Relaxed structures: Hf2CoCu3Al2

One point defect at a time was put into Hf2CoCu3Al2: Al vacancy (next to 3 Co and 3 Cu); Co vacancy; Al interstitial. The perfect cell has 32 atoms. Its lattice was held, and the atoms relaxed.

A neutral Al vacancy (next to 3 Co and 3 Cu) in Hf2CoCu3Al2 (P3m1), 32-atom cell, relaxed in r2SCAN:
{"group": "P3m1", "cell": {"a": 8.264, "c": 7.978}, "sites": [["Al", "1a", 0, 0, 0.2615], ["Al", "3d", 0.0011, 0.5005, 0.2489], ["Al", "3d", 0.5001, 0.0002, 0.7424], ["Co", "1c", "2/3", "1/3", 0.6738], ["Co", "3d", 0.1653, 0.3307, 0.6751], ["Cu", "1b", "1/3", "2/3", 0.1691], ["Cu", "1b", "1/3", "2/3", 0.8497], ["Cu", "1c", "2/3", "1/3", 0.3395], ["Cu", "3d", 0.1669, 0.3338, 0.345], ["Cu", "3d", 0.3306, 0.1653, 0.8419], ["Cu", "3d", 0.3325, 0.1663, 0.1672], ["Hf", "1b", "1/3", "2/3", 0.5206], ["Hf", "1c", "2/3", "1/3", 0.9977], ["Hf", "3d", 0.1635, 0.3271, 0.9991], ["Hf", "3d", 0.3355, 0.1678, 0.5149]]}

A neutral Al vacancy (next to 3 Co and 3 Cu) in Hf2CoCu3Al2 (P3m1), 32-atom cell, relaxed in PBEsol:
{"group": "P3m1", "cell": {"a": 8.249, "c": 7.906}, "sites": [["Al", "1c", "2/3", "1/3", 0.2596], ["Al", "3d", 0.1663, 0.3327, 0.2498], ["Al", "3d", 0.1668, 0.3335, 0.7425], ["Co", "1b", "1/3", "2/3", 0.673], ["Co", "3d", 0.3359, 0.168, 0.6747], ["Cu", "1a", 0, 0, 0.1689], ["Cu", "1a", 0, 0, 0.8504], ["Cu", "1b", "1/3", "2/3", 0.3411], ["Cu", "3d", 0.3325, 0.1662, 0.3451], ["Cu", "3d", 0.5002, 0.0003, 0.1667], ["Cu", "3d", 0.5019, 0.0038, 0.8424], ["Hf", "1a", 0, 0, 0.5198], ["Hf", "1b", "1/3", "2/3", 0.9972], ["Hf", "3d", 0.3395, 0.1698, 0.9994], ["Hf", "3d", 0.5002, 0.0003, 0.5145]]}

A neutral Al vacancy (next to 3 Co and 3 Cu) in Hf2CoCu3Al2 (P3m1), 32-atom cell, relaxed in r2SCAN+rVV10:
{"group": "P3m1", "cell": {"a": 8.242, "c": 7.949}, "sites": [["Al", "1b", "1/3", "2/3", 0.7383], ["Al", "3d", 0.3333, 0.1666, 0.2573], ["Al", "3d", 0.3344, 0.1672, 0.7509], ["Co", "1a", 0, 0, 0.3266], ["Co", "3d", 0.0035, 0.5018, 0.325], ["Cu", "1a", 0, 0, 0.6605], ["Cu", "1c", "2/3", "1/3", 0.1502], ["Cu", "1c", "2/3", "1/3", 0.831], ["Cu", "3d", 0.1671, 0.3341, 0.8329], ["Cu", "3d", 0.1682, 0.3365, 0.1581], ["Cu", "3d", 0.5003, 0.0007, 0.655], ["Hf", "1a", 0, 0, 0.0024], ["Hf", "1c", "2/3", "1/3", 0.4797], ["Hf", "3d", 0.0065, 0.5032, 0.0007], ["Hf", "3d", 0.1657, 0.3313, 0.4854]]}

A neutral Co vacancy in Hf2CoCu3Al2 (P3m1), 32-atom cell, relaxed in r2SCAN:
{"group": "P3m1", "cell": {"a": 8.264, "c": 7.978}, "sites": [["Al", "1b", "1/3", "2/3", 0.2466], ["Al", "1b", "1/3", "2/3", 0.744], ["Al", "3d", 0.3306, 0.1653, 0.2551], ["Al", "3d", 0.3352, 0.1676, 0.7476], ["Co", "3d", 0.0012, 0.5006, 0.6752], ["Cu", "1a", 0, 0, 0.3406], ["Cu", "1c", "2/3", "1/3", 0.1718], ["Cu", "1c", "2/3", "1/3", 0.8453], ["Cu", "3d", 0.0017, 0.5008, 0.3422], ["Cu", "3d", 0.166, 0.3321, 0.1653], ["Cu", "3d", 0.1682, 0.3364, 0.8433], ["Hf", "1a", 0, 0, 0.9878], ["Hf", "1c", "2/3", "1/3", 0.5149], ["Hf", "3d", 0.17, 0.34, 0.5128], ["Hf", "3d", 0.5003, 0.0005, 0.0017]]}

A neutral Co vacancy in Hf2CoCu3Al2 (P3m1), 32-atom cell, relaxed in PBEsol:
{"group": "P3m1", "cell": {"a": 8.249, "c": 7.906}, "sites": [["Al", "1b", "1/3", "2/3", 0.2473], ["Al", "1b", "1/3", "2/3", 0.7436], ["Al", "3d", 0.3311, 0.1655, 0.2556], ["Al", "3d", 0.3334, 0.1667, 0.7461], ["Co", "3d", 0.0011, 0.5006, 0.6751], ["Cu", "1a", 0, 0, 0.3415], ["Cu", "1c", "2/3", "1/3", 0.1709], ["Cu", "1c", "2/3", "1/3", 0.8453], ["Cu", "3d", 0.0017, 0.5009, 0.3429], ["Cu", "3d", 0.166, 0.332, 0.165], ["Cu", "3d", 0.1685, 0.3369, 0.8442], ["Hf", "1a", 0, 0, 0.9877], ["Hf", "1c", "2/3", "1/3", 0.5145], ["Hf", "3d", 0.1696, 0.3393, 0.5126], ["Hf", "3d", 0.5005, 0.0009, 0.0015]]}

A neutral Co vacancy in Hf2CoCu3Al2 (P3m1), 32-atom cell, relaxed in r2SCAN+rVV10:
{"group": "P3m1", "cell": {"a": 8.242, "c": 7.949}, "sites": [["Al", "1b", "1/3", "2/3", 0.2562], ["Al", "1b", "1/3", "2/3", 0.753], ["Al", "3d", 0.3308, 0.1654, 0.7449], ["Al", "3d", 0.3347, 0.1674, 0.2523], ["Co", "3d", 0.0011, 0.5005, 0.3252], ["Cu", "1a", 0, 0, 0.6594], ["Cu", "1c", "2/3", "1/3", 0.1548], ["Cu", "1c", "2/3", "1/3", 0.8284], ["Cu", "3d", 0.0017, 0.5009, 0.6577], ["Cu", "3d", 0.1661, 0.3321, 0.8346], ["Cu", "3d", 0.1683, 0.3366, 0.1565], ["Hf", "1a", 0, 0, 0.0122], ["Hf", "1c", "2/3", "1/3", 0.4853], ["Hf", "3d", 0.1696, 0.3392, 0.4873], ["Hf", "3d", 0.5003, 0.0006, 0.9983]]}

A neutral Al interstitial in Hf2CoCu3Al2 (P3m1), 32-atom cell, relaxed in r2SCAN:
{"group": "P3m1", "cell": {"a": 8.264, "c": 7.978}, "sites": [["Al", "1a", 0, 0, 0.1935], ["Al", "1a", 0, 0, 0.5171], ["Al", "1a", 0, 0, 0.8246], ["Al", "3d", 0.0039, 0.502, 0.2546], ["Al", "3d", 0.0042, 0.5021, 0.7545], ["Co", "1c", "2/3", "1/3", 0.6929], ["Co", "3d", 0.1595, 0.3191, 0.6785], ["Cu", "1b", "1/3", "2/3", 0.1753], ["Cu", "1b", "1/3", "2/3", 0.8396], ["Cu", "1c", "2/3", "1/3", 0.3317], ["Cu", "3d", 0.1569, 0.3138, 0.3528], ["Cu", "3d", 0.3353, 0.1677, 0.1747], ["Cu", "3d", 0.3362, 0.1681, 0.8534], ["Hf", "1b", "1/3", "2/3", 0.516], ["Hf", "1c", "2/3", "1/3", 0.0078], ["Hf", "3d", 0.1738, 0.3475, 0.0082], ["Hf", "3d", 0.3716, 0.1858, 0.5226]]}

A neutral Al interstitial in Hf2CoCu3Al2 (P3m1), 32-atom cell, relaxed in PBEsol:
{"group": "P3m1", "cell": {"a": 8.249, "c": 7.906}, "sites": [["Al", "1c", "2/3", "1/3", 0.1924], ["Al", "1c", "2/3", "1/3", 0.5179], ["Al", "1c", "2/3", "1/3", 0.8273], ["Al", "3d", 0.1645, 0.329, 0.7548], ["Al", "3d", 0.1646, 0.3292, 0.2547], ["Co", "1b", "1/3", "2/3", 0.6921], ["Co", "3d", 0.3478, 0.1739, 0.678], ["Cu", "1a", 0, 0, 0.1743], ["Cu", "1a", 0, 0, 0.8403], ["Cu", "1b", "1/3", "2/3", 0.3327], ["Cu", "3d", 0.0023, 0.5011, 0.1743], ["Cu", "3d", 0.0032, 0.5016, 0.8536], ["Cu", "3d", 0.3526, 0.1763, 0.3529], ["Hf", "1a", 0, 0, 0.5154], ["Hf", "1b", "1/3", "2/3", 0.008], ["Hf", "3d", 0.0374, 0.5187, 0.5219], ["Hf", "3d", 0.3193, 0.1597, 0.0082]]}

A neutral Al interstitial in Hf2CoCu3Al2 (P3m1), 32-atom cell, relaxed in r2SCAN+rVV10:
{"group": "P3m1", "cell": {"a": 8.242, "c": 7.949}, "sites": [["Al", "1a", 0, 0, 0.1751], ["Al", "1a", 0, 0, 0.483], ["Al", "1a", 0, 0, 0.8067], ["Al", "3d", 0.0039, 0.502, 0.7452], ["Al", "3d", 0.0042, 0.5021, 0.2453], ["Co", "1c", "2/3", "1/3", 0.3073], ["Co", "3d", 0.1595, 0.3191, 0.3218], ["Cu", "1b", "1/3", "2/3", 0.1604], ["Cu", "1b", "1/3", "2/3", 0.8246], ["Cu", "1c", "2/3", "1/3", 0.6681], ["Cu", "3d", 0.157, 0.3139, 0.6473], ["Cu", "3d", 0.3353, 0.1677, 0.8253], ["Cu", "3d", 0.3362, 0.1681, 0.1466], ["Hf", "1b", "1/3", "2/3", 0.4842], ["Hf", "1c", "2/3", "1/3", 0.9921], ["Hf", "3d", 0.1739, 0.3477, 0.9918], ["Hf", "3d", 0.3714, 0.1857, 0.4776]]}
